Relaxed structures from a DFT study of interstitial H in ZnSe (F-43m)

They can include metastable forms and reference structures, such as a clean host or a free molecule. Learned potentials proposed many of the starting structures, and made any amorphous part.

A periodic cell (HSe27Zn27, charge +1), relaxed in r2SCAN:
55
Lattice="-8.4998 0 8.4998 0 8.4998 8.4998 -8.4998 8.4998 0" pbc="T T T"
Zn -2.86 2.842 0.031
Zn -2.854 0.036 2.838
Zn -5.663 2.834 2.836
Zn -2.835 5.661 2.838
Zn -0.068 2.953 2.943
Zn -5.59 8.388 2.913
Se -4.25 4.239 4.25
Se -7.095 7.061 4.261
Se -9.912 9.909 4.254
Zn -5.66 0.036 5.641
Zn -8.469 2.842 5.636
Zn -0.013 5.653 5.649
Zn -2.87 8.492 5.63
Zn -2.836 2.834 5.664
Zn -11.327 5.681 5.672
Zn -5.661 5.659 5.666
Zn -8.499 8.507 5.678
Zn -5.666 11.336 5.698
Se -7.091 4.249 7.083
Se -9.914 7.084 7.086
Se -4.251 7.077 7.08
Se -12.747 9.908 7.086
Se -7.083 9.909 7.085
Se -9.918 12.742 7.081
Zn -0.384 8.108 8.113
Zn -5.563 2.947 8.43
Zn -8.498 5.687 8.501
Zn -2.852 5.651 8.488
Zn -11.323 8.507 8.501
Zn -5.674 8.498 8.493
Zn -8.507 11.327 8.492
Zn -5.662 14.13 8.526
H -16.327 9.45 9.2
Se -9.915 4.25 9.91
Se -12.74 7.062 9.905
Se -7.083 7.082 9.916
Se -9.915 9.909 9.916
Se -4.261 9.907 9.913
Se -7.084 12.723 9.914
Se -12.724 12.772 9.948
Se -9.939 15.544 9.95
Se -15.375 10.124 10.129
Zn -5.661 5.711 11.337
Zn -8.506 8.498 11.324
Zn -11.304 11.336 11.332
Zn -8.473 14.13 11.337
Se -9.92 7.077 12.748
Se -12.755 9.934 12.744
Se -7.087 9.907 12.737
Se -9.913 12.747 12.76
Se -15.549 12.776 12.78
Se -12.736 15.594 12.76
Se -9.951 9.94 15.546
Se -12.737 12.748 15.588
Se -15.548 15.546 15.559

A periodic cell (HSe27Zn27, charge -1), relaxed in r2SCAN:
55
Lattice="-8.4998 0 8.4998 0 8.4998 8.4998 -8.4998 8.4998 0" pbc="T T T"
Zn -5.684 5.707 0.031
Zn -2.799 0.091 2.82
Zn -5.665 2.847 2.837
Zn -8.474 5.705 2.822
Se -4.242 4.25 4.26
Se -7.079 7.101 4.26
Se -9.884 9.927 4.275
Zn -5.681 0.091 5.701
Zn -8.492 2.873 5.672
Zn -5.667 5.679 5.671
Zn -0.031 5.696 5.687
Zn -8.569 8.434 5.743
Zn -11.326 11.337 5.676
Zn -5.708 11.32 5.699
Se -10.001 6.949 7.002
Se -7.085 4.273 7.092
Se -4.247 7.102 7.082
Se -7.098 9.84 7.119
Se -12.727 9.928 7.119
Se -9.901 12.745 7.099
Zn -11.26 8.435 8.435
Zn -8.497 0.041 8.504
Zn -11.327 2.868 8.511
Zn -5.663 2.865 8.484
Zn -2.812 5.697 8.469
Zn -8.496 5.787 8.505
Zn -8.493 11.3 8.508
Zn -5.705 8.443 8.579
Se -12.674 12.719 9.827
Se -9.91 4.273 9.916
Se -12.742 7.101 9.924
Se -9.882 9.84 9.904
Se -15.577 9.946 9.924
Se -4.252 9.936 9.904
Se -7.087 12.752 9.916
Se -9.911 15.61 9.915
Se -6.974 6.949 10.029
Zn -8.519 2.863 11.337
Zn -11.331 5.68 11.335
Zn -8.421 8.444 11.299
Zn -14.163 8.521 11.339
Zn -11.302 11.318 11.293
Zn -13.851 13.902 11.648
Se -12.753 9.924 12.749
Se -9.839 12.718 12.677
H -12.798 12.924 12.703
Se -9.919 7.102 12.755
Se -7.098 9.938 12.752
Se -15.675 12.717 12.823
Se -12.739 15.803 12.76
Zn -11.78 13.777 13.729
Zn -11.341 8.53 14.159
Se -9.917 9.942 15.582
Se -15.587 15.611 15.589
Se -12.827 12.715 15.669

A periodic cell (HSe27Zn27, atomic moments summing to 0.6 μB), relaxed in r2SCAN:
55
Lattice="-8.4998 0 8.4998 0 8.4998 8.4998 -8.4998 8.4998 0" pbc="T T T"
Zn -5.679 5.669 0.014
Zn -2.795 0.073 2.796
Zn -5.666 2.84 2.835
Zn -8.488 5.669 2.823
Zn -2.831 5.666 2.835
Zn -5.663 8.502 2.839
Se -7.08 7.071 4.249
Se -4.248 4.243 4.254
Se -9.898 9.921 4.266
Zn -5.706 0.073 5.708
Zn -8.502 2.84 5.67
Zn -2.832 2.84 5.671
Zn -5.666 5.666 5.671
Zn -8.533 8.45 5.678
Zn -2.833 8.5 5.669
Zn -5.69 11.293 5.688
Zn -8.511 14.17 5.683
Se -9.973 6.99 7.027
Se -7.083 4.242 7.087
Se -4.245 7.073 7.087
Se -12.735 9.92 7.106
Se -7.099 9.852 7.097
Se -9.906 12.73 7.096
Zn -8.499 0.008 8.503
Zn -11.333 2.84 8.499
Zn -5.667 2.84 8.506
Zn -8.504 5.678 8.499
Zn -11.322 8.449 8.47
Zn -5.684 8.453 8.53
Zn -8.499 11.296 8.502
Zn -11.318 14.17 8.491
Se -9.916 4.241 9.919
Se -12.754 7.072 9.922
Se -15.58 9.913 9.922
Se -9.904 9.853 9.903
Se -4.265 9.919 9.899
Se -12.71 12.721 9.896
Se -7.09 12.731 9.912
Se -9.914 15.584 9.92
Se -7.033 6.992 9.969
Zn -8.496 2.841 11.336
Zn -8.471 8.453 11.319
Zn -11.312 11.294 11.313
Zn -14.053 14.079 11.447
Se -7.102 9.919 12.737
Se -9.893 12.719 12.714
Se -12.754 15.738 12.748
Se -9.915 7.073 12.756
Se -12.747 9.908 12.754
Se -15.604 12.722 12.791
H -12.738 13.296 12.762
Zn -11.457 14.076 14.045
Se -9.916 9.914 15.586
Se -12.79 12.718 15.609
Se -15.581 15.584 15.588

A periodic cell (HSe27Zn27, charge +1), relaxed in r2SCAN:
55
Lattice="-8.4998 0 8.4998 0 8.4998 8.4998 -8.4998 8.4998 0" pbc="T T T"
Zn -5.668 5.677 0.011
Zn -0.094 2.751 2.743
Zn -2.804 0.04 2.823
Zn -5.66 2.86 2.826
Zn -8.49 5.689 2.825
Zn -2.843 5.678 2.833
Se -4.247 4.257 4.249
Se -7.08 7.091 4.248
Se -9.927 9.91 4.276
Zn -5.694 0.043 5.668
Zn -8.501 2.844 5.663
Zn -2.865 2.845 5.669
Zn -11.302 5.65 5.67
Zn -5.658 5.69 5.654
Zn -8.502 8.484 5.665
Zn -0.1 5.751 5.768
Zn -5.573 11.245 5.766
Se -7.08 4.26 7.062
Se -9.926 7.087 7.088
Se -4.246 7.092 7.08
Se -12.758 9.915 7.089
Se -7.109 9.908 7.095
Se -9.935 12.728 7.104
Zn -8.5 0.012 8.492
Zn -11.325 2.836 8.496
Zn -5.698 2.847 8.466
Zn -8.508 5.652 8.46
Zn -2.81 5.689 8.474
Zn -11.344 8.509 8.506
Zn -5.657 8.54 8.471
Zn -8.504 11.344 8.531
Se -9.921 4.263 9.908
Se -12.75 7.085 9.918
Se -7.12 7.12 9.877
Se -15.573 9.915 9.907
Se -9.927 9.915 9.924
Se -4.248 9.921 9.917
Se -12.719 12.729 9.886
Se -7.082 12.756 9.915
Se -9.913 15.589 9.914
Zn -5.256 6.097 10.914
Zn -14.168 8.503 11.332
Zn -8.506 8.546 11.358
Zn -11.307 11.344 11.361
H -14.952 13.432 12.141
Se -9.915 7.088 12.74
Se -12.74 9.912 12.743
Se -7.077 9.937 12.743
Se -9.9 12.76 12.744
Se -12.713 15.616 12.781
Se -15.786 12.534 12.964
Zn -11.323 8.513 14.166
Se -9.908 9.92 15.579
Se -12.738 12.76 15.593
Se -15.571 15.588 15.586

A periodic cell (HSe27Zn27, charge +1), relaxed in r2SCAN:
55
Lattice="-8.4998 0 8.4998 0 8.4998 8.4998 -8.4998 8.4998 0" pbc="T T T"
Zn -0.019 0.018 0.001
Zn -5.687 5.686 0.02
Zn -2.829 0.041 2.832
Zn -0.13 2.75 2.752
Zn -5.675 2.862 2.834
Zn -8.504 5.695 2.833
Zn -2.868 5.683 2.842
Zn -5.687 8.509 2.839
Se -4.267 4.261 4.259
Se -7.094 7.096 4.256
Se -9.95 9.908 4.285
Zn -5.712 0.045 5.682
Zn -8.514 2.846 5.675
Zn -2.884 2.846 5.677
Zn -11.303 5.659 5.682
Zn -5.675 5.695 5.664
Zn -8.511 8.494 5.673
Zn -5.581 11.286 5.743
Zn -0.137 5.752 5.784
Se -7.093 4.264 7.074
Se -9.929 7.095 7.103
Se -4.262 7.099 7.087
Se -12.775 9.918 7.104
Se -7.115 9.934 7.083
Se -9.963 12.729 7.122
Zn -5.715 2.848 8.481
Zn -8.517 5.653 8.477
Zn -2.832 5.696 8.489
Zn -11.356 8.514 8.517
Zn -5.674 8.553 8.469
Zn -8.512 11.349 8.534
Zn -2.846 11.341 8.5
Se -9.945 4.27 9.914
Se -12.769 7.093 9.926
Se -7.123 7.124 9.888
Se -15.597 9.921 9.92
Se -9.93 9.916 9.929
Se -4.266 9.926 9.921
Se -12.732 12.725 9.897
Se -7.096 12.761 9.925
Se -9.932 15.596 9.924
Zn -5.261 6.088 10.938
Zn -8.517 8.544 11.37
Zn -11.308 11.346 11.366
H -15.126 13.521 12.071
Se -9.938 7.095 12.746
Se -12.755 9.922 12.742
Se -7.091 9.94 12.754
Se -9.908 12.764 12.754
Se -12.726 15.62 12.799
Se -15.826 12.556 12.956
Zn -11.344 8.522 14.172
Se -9.928 9.926 15.586
Se -12.751 12.776 15.6
Se -15.595 15.59 15.592

A periodic cell (HSe27Zn27, atomic moments summing to 0.6 μB), relaxed in r2SCAN:
55
Lattice="-8.4998 0 8.4998 0 8.4998 8.4998 -8.4998 8.4998 0" pbc="T T T"
Zn -8.344 8.402 0.134
H -7.232 7.439 1.161
Zn -2.841 0.026 2.847
Zn -5.655 2.863 2.829
Zn -8.485 5.687 2.849
Se -4.234 4.27 4.246
Se -9.902 9.936 4.246
Se -7.067 7.113 4.252
Zn -5.625 0.032 5.643
Zn -8.479 2.813 5.716
Zn -2.815 2.86 5.659
Zn -11.302 5.67 5.684
Zn -5.646 5.702 5.657
Zn -8.485 8.531 5.669
Se -7.06 4.28 7.081
Se -9.894 7.105 7.088
Se -4.231 7.101 7.087
Se -12.727 9.937 7.082
Se -7.062 9.934 7.086
Se -9.898 12.765 7.082
Zn -11.278 2.813 8.504
Zn -5.616 2.902 8.478
Zn -14.142 5.688 8.499
Zn -8.48 5.695 8.503
Zn -2.828 5.677 8.492
Zn -11.306 8.531 8.501
Zn -5.652 8.52 8.503
Zn -8.478 11.357 8.5
Se -9.906 4.279 9.917
Se -12.73 7.114 9.911
Se -7.061 7.096 9.924
Se -9.89 9.934 9.922
Se -4.237 9.933 9.92
Se -12.712 12.765 9.94
Se -7.068 12.772 9.915
Se -15.528 10.036 9.952
Se -9.952 15.567 9.954
Zn -11.327 5.702 11.331
Zn -14.16 8.544 11.325
Zn -8.476 8.522 11.337
Zn -14.143 14.191 11.338
Zn -8.502 2.901 11.357
Zn -11.299 11.349 11.36
Se -9.9 7.102 12.749
Se -12.704 9.916 12.777
Se -7.061 9.936 12.751
Se -9.876 12.739 12.788
Se -15.544 12.762 12.764
Se -12.717 15.582 12.762
Zn -8.495 5.675 14.144
Zn -11.274 8.529 14.213
Zn -14.123 11.348 14.178
Se -15.525 15.564 15.515
Se -12.701 12.741 15.606
Se -9.807 9.848 15.679

A periodic cell (HSe27Zn27, atomic moments summing to 0.6 μB), relaxed in r2SCAN:
55
Lattice="-8.4998 0 8.4998 0 8.4998 8.4998 -8.4998 8.4998 0" pbc="T T T"
Zn -5.689 5.675 0.025
Zn -8.503 8.492 0.017
Zn -0.013 2.84 2.831
Zn -2.833 5.65 2.831
Zn -5.675 8.495 2.849
Zn -5.7 2.839 2.883
Zn -11.314 8.461 2.881
Se -4.257 4.242 4.266
Se -7.094 7.061 4.26
Se -9.916 9.907 4.263
Zn -8.512 2.823 5.691
Zn -11.341 5.662 5.679
Zn -5.682 5.654 5.677
Zn -0.004 5.659 5.662
Zn -14.173 8.492 5.68
Zn -8.528 8.472 5.667
Zn -2.825 8.482 5.662
Zn -11.345 11.326 5.676
Zn -5.678 11.325 5.688
Se -7.091 4.234 7.096
Se -4.239 7.048 7.082
Se -9.928 7.061 7.099
Se -12.756 9.902 7.094
Se -7.152 9.921 7.075
Se -9.924 12.737 7.086
H -4.429 9.933 7.471
Zn -5.598 8.583 8.431
Zn -8.495 5.67 8.523
Zn -11.345 8.492 8.509
Zn -14.175 11.326 8.509
Zn -8.538 11.337 8.525
Zn -2.892 11.292 8.491
Zn -11.337 14.148 8.514
Se -9.932 4.227 9.903
Se -12.759 7.07 9.934
Se -7.051 7.105 9.883
Se -15.589 9.9 9.931
Se -9.935 9.899 9.935
Se -12.758 12.733 9.927
Se -7.093 12.728 9.933
Se -9.922 15.562 9.931
Se -4.245 9.903 10.02
Zn -5.69 5.675 11.32
Zn -8.486 8.485 11.315
Zn -11.35 11.328 11.35
Zn -8.512 14.151 11.347
Se -9.907 7.061 12.733
Se -15.589 12.739 12.746
Se -12.758 9.899 12.767
Se -7.102 9.895 12.773
Se -9.926 12.73 12.77
Se -12.764 15.557 12.766
Se -9.923 9.889 15.599
Se -12.773 12.764 15.598
Se -15.596 15.568 15.593

A periodic cell (HSe27Zn27, charge -1), relaxed in r2SCAN:
55
Lattice="-8.4998 0 8.4998 0 8.4998 8.4998 -8.4998 8.4998 0" pbc="T T T"
Zn -5.65 2.864 2.857
Zn -8.466 5.682 2.894
Zn -11.333 8.55 2.91
Se -4.23 4.271 4.275
Se -7.047 7.121 4.263
Se -9.88 9.954 4.271
Zn -8.46 2.885 5.691
Zn -11.311 5.686 5.689
Zn -5.671 5.693 5.687
Zn -0.018 5.724 5.728
Zn -14.114 8.542 5.687
Zn -8.483 8.522 5.679
Zn -2.78 8.499 5.731
Zn -11.32 11.334 5.686
Se -7.044 4.261 7.123
H -1.451 7.008 7.125
Se -9.895 7.099 7.107
Se -4.299 7.119 7.104
Se -7.059 9.939 7.095
Se -12.735 9.95 7.123
Se -9.884 12.699 7.093
Zn -0.488 8.01 8.035
Zn -2.693 5.811 8.41
Zn -11.32 2.888 8.545
Zn -14.121 5.687 8.534
Zn -8.482 5.679 8.52
Zn -11.323 8.522 8.52
Zn -5.677 8.528 8.53
Zn -8.479 11.334 8.525
Zn -14.191 11.317 8.625
Se -15.686 9.827 9.806
Se -7.063 7.09 9.946
Se -9.908 9.937 9.946
Se -4.236 9.934 9.946
Se -12.705 12.797 9.882
Se -7.068 12.769 9.937
Se -9.884 4.265 9.96
Se -12.738 7.117 9.955
Se -9.946 15.572 10.092
Zn -11.313 5.698 11.343
Zn -8.482 8.523 11.34
Zn -14.207 8.625 11.291
Zn -16.889 11.302 11.293
Zn -11.362 11.377 11.342
Zn -14.128 14.147 11.342
Se -9.89 7.106 12.736
Se -12.727 9.915 12.765
Se -7.062 9.932 12.772
Se -15.577 12.764 12.756
Se -9.902 12.753 12.774
Se -12.737 15.593 12.78
Zn -14.143 11.361 14.148
Se -9.928 10.041 15.58
Se -12.733 12.759 15.603
Se -15.457 15.559 15.555

A periodic cell (HSe27Zn27, atomic moments summing to 0.6 μB), relaxed in r2SCAN:
55
Lattice="-8.4998 0 8.4998 0 8.4998 8.4998 -8.4998 8.4998 0" pbc="T T T"
Zn -5.689 5.688 0.003
Zn -2.835 0.029 2.815
Zn -0.11 2.77 2.817
Zn -5.672 2.862 2.829
Zn -8.511 5.701 2.825
Zn -2.851 5.688 2.842
Se -4.26 4.263 4.258
Se -7.096 7.102 4.254
Se -9.973 9.882 4.277
Zn -5.685 0.038 5.661
Zn -2.861 2.842 5.679
Zn -8.512 2.868 5.666
Zn -5.67 5.7 5.667
Zn -8.523 8.502 5.682
Zn -0.104 5.726 5.756
Zn -5.666 11.277 5.754
Se -7.092 4.277 7.08
Se -9.944 7.084 7.097
Se -4.245 7.112 7.074
Se -12.776 9.926 7.1
Se -7.114 9.885 7.129
Se -9.959 12.739 7.117
Zn -8.499 0.041 8.496
Zn -11.341 2.869 8.492
Zn -5.677 2.877 8.498
Zn -8.506 5.689 8.5
Zn -2.817 5.703 8.476
Zn -11.354 8.517 8.508
Zn -5.654 8.531 8.492
Zn -8.52 11.342 8.515
Se -9.928 4.269 9.924
Se -12.773 7.097 9.927
Se -7.114 7.159 9.872
Se -9.944 9.928 9.93
Se -4.251 9.945 9.911
Se -15.592 9.952 9.923
Se -12.701 12.777 9.853
Se -7.099 12.763 9.918
Se -9.915 15.613 9.905
Zn -5.476 5.897 11.122
Zn -14.188 8.53 11.34
Zn -8.508 8.541 11.339
Zn -11.345 11.381 11.329
H -14.871 13.344 12.03
Se -9.928 7.107 12.747
Se -7.094 9.947 12.75
Se -12.768 9.954 12.746
Se -9.925 12.777 12.747
Se -12.722 15.655 12.761
Se -15.937 12.453 13.083
Zn -11.344 8.541 14.152
Zn -11.35 14.19 14.153
Se -9.925 9.943 15.579
Se -12.77 12.769 15.58
Se -15.592 15.606 15.581

A periodic cell (HSe64Zn64, charge +1), relaxed in r2SCAN:
129
Lattice="-11.333 0 11.333 0 11.333 11.333 -11.333 11.333 0" pbc="T T T"
Zn -5.668 5.668 0
Zn -5.67 2.837 2.831
Zn -0.035 2.83 2.837
Zn -8.497 5.667 2.83
Zn -2.838 5.672 2.832
Zn -11.325 8.496 2.836
Zn -8.503 11.315 2.834
Se -4.25 4.249 4.246
Se -7.083 7.085 4.245
Se -9.92 9.914 4.255
Se -12.762 12.74 4.258
Zn -5.66 5.677 5.649
Zn -2.846 2.831 5.663
Zn -11.33 5.668 5.665
Zn -0.022 5.685 5.685
Zn -14.168 8.5 5.671
Zn -8.502 8.496 5.659
Zn -11.337 11.333 5.669
Zn -8.504 14.166 5.691
Se -7.083 4.252 7.061
Se -9.917 7.085 7.084
Se -4.248 7.087 7.077
Se -12.751 9.915 7.085
Se -7.099 9.931 7.067
Se -15.586 12.746 7.088
Se -9.921 12.742 7.088
Se -12.745 15.564 7.077
Zn -5.697 2.829 8.465
Zn -8.507 5.644 8.463
Zn -14.17 5.667 8.501
Zn -2.791 5.678 8.455
Zn -17.001 8.5 8.502
Zn -11.338 8.5 8.501
Zn -5.659 8.55 8.45
Zn -14.168 11.33 8.502
Zn -8.502 11.34 8.507
Zn -11.326 14.165 8.507
Se -9.928 4.259 9.906
Se -12.753 7.083 9.916
Se -7.108 7.121 9.876
Se -15.586 9.918 9.918
Se -9.917 9.912 9.915
Se -4.248 9.921 9.913
Se -18.416 12.748 9.912
Se -12.749 12.746 9.915
Se -7.083 12.753 9.914
Se -15.543 15.553 9.875
Se -9.911 15.582 9.914
Se -12.746 18.419 9.914
Zn -5.244 6.081 10.918
Zn -8.622 2.73 11.252
Zn -11.353 5.668 11.333
Zn -19.831 8.5 11.33
Zn -14.171 8.501 11.333
Zn -2.789 8.547 11.325
Zn -17.004 11.325 11.333
Zn -11.33 11.336 11.333
Zn -0.017 11.321 11.317
Zn -5.66 11.352 11.325
Zn -8.497 14.171 11.334
Zn -2.838 14.169 11.329
Zn -11.315 17.011 11.324
Zn -8.507 8.535 11.359
Zn -14.126 14.164 11.355
H -17.903 16.301 12.085
Se -12.755 4.25 12.749
Se -15.584 7.082 12.748
Se -9.925 7.088 12.742
Se -18.416 9.916 12.749
Se -12.749 9.917 12.743
Se -7.081 9.935 12.747
Se -15.573 12.746 12.738
Se -9.915 12.749 12.747
Se -12.726 15.586 12.747
Se -7.082 15.582 12.749
Se -9.911 18.418 12.75
Se -21.289 12.716 12.768
Se -4.25 12.753 12.75
Se -15.542 18.456 12.779
Se -12.741 21.259 12.768
Se -18.645 15.376 12.958
Zn -16.997 8.501 14.163
Zn -11.342 8.514 14.168
Zn -5.698 8.534 14.174
Zn -14.155 11.331 14.166
Zn -8.506 11.346 14.171
Zn -2.846 11.338 14.17
Zn -11.32 14.163 14.171
Zn -14.126 16.981 14.171
Zn -8.63 5.741 14.285
Zn -16.907 14.08 14.257
Se -12.752 7.086 15.579
Se -15.583 9.92 15.576
Se -9.915 9.918 15.58
Se -18.431 12.734 15.6
Se -7.082 12.749 15.582
Se -12.747 12.752 15.579
Se -21.296 15.561 15.625
Se -15.571 15.595 15.588
Se -9.915 15.585 15.582
Se -18.416 18.417 15.586
Se -12.748 18.419 15.586
Se -15.586 21.244 15.586
Zn -14.163 8.511 16.991
Zn -8.504 8.512 17.006
Zn -16.989 11.332 17.002
Zn -11.333 11.336 16.997
Zn -5.67 11.336 16.998
Zn -14.154 14.167 17.004
Zn -8.506 14.162 16.987
Zn -17.003 17.002 17.012
Se -12.749 9.919 18.413
Se -15.583 12.756 18.412
Se -9.915 12.751 18.413
Se -18.416 15.583 18.417
Se -12.749 15.589 18.414
Se -21.247 18.417 18.417
Se -15.585 18.415 18.416
Se -18.412 21.248 18.416
Zn -11.328 8.509 19.827
Zn -14.163 11.342 19.824
Zn -8.504 11.329 19.821
Zn -16.997 14.171 19.834
Zn -11.342 14.165 19.818
Zn -19.832 17.005 19.834
Se -12.751 12.754 21.246
Se -15.584 15.583 21.249
Se -18.415 18.415 21.25
Se -21.246 21.25 21.248

A periodic cell (HSe64Zn64, charge -1), relaxed in r2SCAN:
129
Lattice="-11.333 0 11.333 0 11.333 11.333 -11.333 11.333 0" pbc="T T T"
Zn -5.665 5.662 0.021
Zn -8.517 8.517 0.026
Zn -2.835 0.005 2.835
Zn -5.672 8.496 2.829
Se -4.248 4.249 4.247
Se -9.919 9.914 4.249
Se -12.747 12.752 4.249
Se -7.088 7.076 4.252
Zn -5.632 0.085 5.642
Zn -5.667 5.663 5.666
Zn -0.032 5.662 5.662
Zn -14.143 8.518 5.651
Zn -8.503 8.499 5.665
Zn -2.833 8.498 5.669
Zn -11.337 11.334 5.671
Zn -14.163 14.171 5.672
Se -7.083 4.247 7.085
Se -9.916 7.077 7.081
Se -4.252 7.077 7.087
Se -12.748 9.922 7.088
Se -7.084 9.913 7.084
Se -9.917 12.745 7.082
Se -15.552 12.766 7.102
Se -12.755 15.57 7.093
Zn -8.526 0.085 8.535
Zn -14.15 5.667 8.505
Zn -8.502 5.663 8.501
Zn -11.34 8.496 8.496
Zn -5.666 8.5 8.501
Zn -0.035 8.511 8.515
Zn -8.505 11.331 8.502
Zn -11.356 14.135 8.511
Zn -16.999 14.164 8.502
Zn -14.167 16.996 8.506
Zn -8.53 16.993 8.514
Zn -14.231 11.26 8.553
Se -15.681 9.79 9.821
Se -9.921 4.251 9.921
Se -12.751 7.088 9.92
Se -7.08 7.078 9.916
Se -9.918 9.91 9.916
Se -4.249 9.915 9.918
Se -12.768 12.709 9.917
Se -7.084 12.746 9.915
Se -18.4 12.767 9.949
Se -9.938 15.534 9.935
Se -15.576 15.574 9.925
Se -12.758 18.405 9.934
Zn -11.333 0.005 11.332
Zn -14.17 2.841 11.331
Zn -11.339 5.681 11.333
Zn -14.212 8.547 11.29
Zn -8.498 8.498 11.335
Zn -16.949 11.261 11.271
Zn -11.342 11.321 11.348
Zn -5.672 11.337 11.333
Zn -14.165 14.138 11.336
Zn -19.828 14.173 11.338
Zn -16.994 16.996 11.333
Zn -11.335 16.977 11.336
Zn -14.164 19.832 11.336
Zn -8.513 14.137 11.352
Se -12.751 4.252 12.75
Se -15.582 7.086 12.75
Se -9.923 7.088 12.745
Se -7.087 9.922 12.745
Se -15.585 12.71 12.733
Se -4.251 12.752 12.747
Se -18.407 15.571 12.747
Se -15.566 18.406 12.743
Se -18.414 9.921 12.754
Se -12.746 9.888 12.755
Se -9.909 12.708 12.776
Se -21.252 12.753 12.753
Se -12.748 15.555 12.753
Se -7.095 15.571 12.754
Se -9.932 18.407 12.756
Se -12.75 21.253 12.751
Zn -8.506 5.664 14.136
Zn -5.651 8.512 14.133
Zn -16.99 14.137 14.146
Zn -11.331 2.843 14.17
Zn -14.168 5.68 14.162
Zn -11.29 8.536 14.211
Zn -19.83 11.335 14.164
Zn -14.154 11.322 14.159
Zn -8.54 11.261 14.233
Zn -11.333 14.137 14.169
Zn -5.675 14.172 14.162
Zn -14.164 16.978 14.166
Zn -8.508 16.996 14.167
Zn -11.337 19.831 14.164
Se -18.364 18.373 15.483
Se -12.756 7.087 15.578
Se -15.585 9.91 15.583
Se -18.419 12.745 15.584
Se -12.728 12.709 15.592
Se -7.097 12.765 15.558
Se -15.566 15.536 15.564
Se -21.249 15.59 15.584
Se -9.923 15.575 15.579
Se -12.745 18.408 15.57
Se -15.585 21.258 15.58
Se -9.816 9.787 15.688
Zn -16.999 11.332 16.997
Zn -11.27 11.264 16.962
Zn -14.148 14.141 16.991
Zn -19.831 14.172 17.003
Zn -8.502 14.164 17
Zn -16.988 16.994 16.971
Zn -11.335 16.997 16.995
Zn -19.505 19.546 17.328
Se -12.757 9.922 18.414
Se -15.586 12.748 18.418
Se -9.944 12.766 18.405
Se -18.422 15.577 18.412
Se -12.75 15.575 18.41
Se -15.499 18.37 18.355
H -18.463 18.547 18.372
Se -18.416 21.48 18.418
Se -21.35 18.371 18.469
Zn -17.433 19.453 19.403
Zn -14.168 11.337 19.829
Zn -17.011 14.174 19.824
Zn -11.34 14.175 19.827
Se -15.586 15.585 21.247
Se -21.254 21.257 21.248
Se -12.753 12.752 21.25
Se -18.479 18.369 21.336

A periodic cell (HSe64Zn64, atomic moments summing to 0.6 μB), relaxed in r2SCAN:
129
Lattice="-11.333 0 11.333 0 11.333 11.333 -11.333 11.333 0" pbc="T T T"
Zn -0.003 0.005 0.002
Zn -2.834 2.834 -0.001
Zn -5.662 5.657 0.009
Zn -8.509 8.502 0.013
Zn -2.831 0.005 2.83
Zn 0 2.834 2.833
Zn -5.669 8.494 2.832
Zn -8.501 11.33 2.832
Se -4.249 4.248 4.247
Se -7.086 7.076 4.248
Se -9.919 9.912 4.247
Se -12.748 12.749 4.25
Zn -5.629 0.052 5.627
Zn -8.5 2.835 5.666
Zn -2.827 2.84 5.666
Zn -5.666 5.665 5.665
Zn -0.009 5.659 5.661
Zn -14.154 8.502 5.657
Zn -8.502 8.497 5.664
Zn -2.833 8.494 5.668
Zn -11.334 11.33 5.665
Zn -5.666 11.326 5.665
Zn -8.499 14.162 5.668
Se -7.084 4.247 7.083
Se -9.918 7.076 7.08
Se -4.249 7.076 7.085
Se -12.749 9.911 7.081
Se -7.083 9.909 7.083
Se -9.916 12.74 7.081
Se -15.57 12.757 7.086
Se -12.748 15.576 7.089
Zn -8.539 0.052 8.537
Zn -5.667 2.836 8.499
Zn -14.157 5.657 8.504
Zn -8.501 5.665 8.5
Zn -11.334 8.494 8.497
Zn -5.665 8.497 8.501
Zn -0.012 8.501 8.506
Zn -14.191 11.297 8.505
Zn -8.501 11.326 8.5
Zn -2.833 11.33 8.5
Zn -11.343 14.142 8.502
Zn -5.669 14.162 8.498
Zn -14.165 16.997 8.503
Zn -8.51 16.983 8.508
Se -9.919 4.248 9.918
Se -12.75 7.078 9.915
Se -7.081 7.076 9.917
Se -15.626 9.864 9.873
Se -9.916 9.906 9.915
Se -4.248 9.911 9.918
Se -12.762 12.72 9.912
Se -7.082 12.74 9.915
Se -18.413 12.757 9.929
Se -15.58 15.575 9.919
Se -9.924 15.555 9.921
Se -12.75 18.409 9.924
Zn -8.5 2.84 11.34
Zn -11.334 5.668 11.333
Zn -14.187 8.501 11.312
Zn -8.498 8.494 11.333
Zn -16.994 11.297 11.308
Zn -11.339 11.317 11.336
Zn -5.666 11.33 11.333
Zn -14.168 14.146 11.332
Zn -8.504 14.143 11.339
Zn -16.996 16.997 11.334
Zn -11.335 16.984 11.334
Zn -14.164 19.832 11.335
Se -12.75 4.248 12.749
Se -15.584 7.078 12.749
Se -9.916 7.078 12.749
Se -12.753 9.893 12.746
Se -7.082 9.911 12.748
Se -15.587 12.72 12.738
Se -4.25 12.749 12.748
Se -12.75 15.561 12.749
Se -7.091 15.575 12.747
Se -15.575 18.409 12.75
Se -9.925 18.409 12.749
Se -12.75 21.253 12.749
Se -18.418 9.911 12.75
Se -21.249 12.749 12.751
Se -9.916 12.722 12.757
Se -18.41 15.576 12.752
Zn -14.166 5.668 14.165
Zn -8.505 5.659 14.157
Zn -11.32 8.502 14.179
Zn -5.66 8.501 14.154
Zn -14.164 11.317 14.16
Zn -8.508 11.3 14.184
Zn -16.997 14.141 14.156
Zn -11.333 14.146 14.166
Zn -5.667 14.172 14.158
Zn -14.165 16.984 14.164
Zn -8.504 16.997 14.164
Zn -11.336 19.832 14.163
Se -12.75 7.078 15.583
Se -15.584 9.906 15.583
Se -9.883 9.87 15.616
Se -18.418 12.74 15.584
Se -12.742 12.721 15.584
Se -7.089 12.757 15.567
Se -21.249 15.579 15.583
Se -15.578 15.554 15.575
Se -9.92 15.575 15.579
Se -18.401 18.398 15.556
Se -12.75 18.409 15.574
Se -15.579 21.247 15.579
Zn -11.314 11.3 16.992
Zn -14.159 14.142 16.995
Zn -16.99 16.982 16.989
Zn -11.335 16.997 16.995
Zn -19.761 19.778 17.072
Se -12.751 9.911 18.417
Se -15.584 12.74 18.418
Se -9.932 12.757 18.411
Se -18.417 15.576 18.416
Se -12.753 15.575 18.409
Se -21.277 18.399 18.431
Se -15.552 18.394 18.397
H -18.399 18.908 18.433
Se -18.419 21.37 18.413
Zn -17.084 19.765 19.749
Zn -11.341 14.172 19.832
Se -12.751 12.749 21.249
Se -15.584 15.579 21.248
Se -18.435 18.394 21.281
Se -21.253 21.247 21.253
